Relaxed structures: GeSiO4

In GeSiO4, every Ge atom was replaced by Ti, Sn or Hf. Each began in the structure of GeSiO4, and the atoms and the lattice relaxed within its symmetry.

SnSiO4 (Cmmm), held on the lattice of GeSiO4, relaxed in PBE (VASP):
{"group": "Cmmm", "cell": {"a": 6.127, "b": 6.202, "c": 2.801}, "sites": [["O", "4g", 0.2232, 0.5, 0], ["O", "4j", 0, 0.1792, 0.5], ["Si", "2a", 0, 0, 0], ["Sn", "2c", 0, 0.5, 0.5]]}
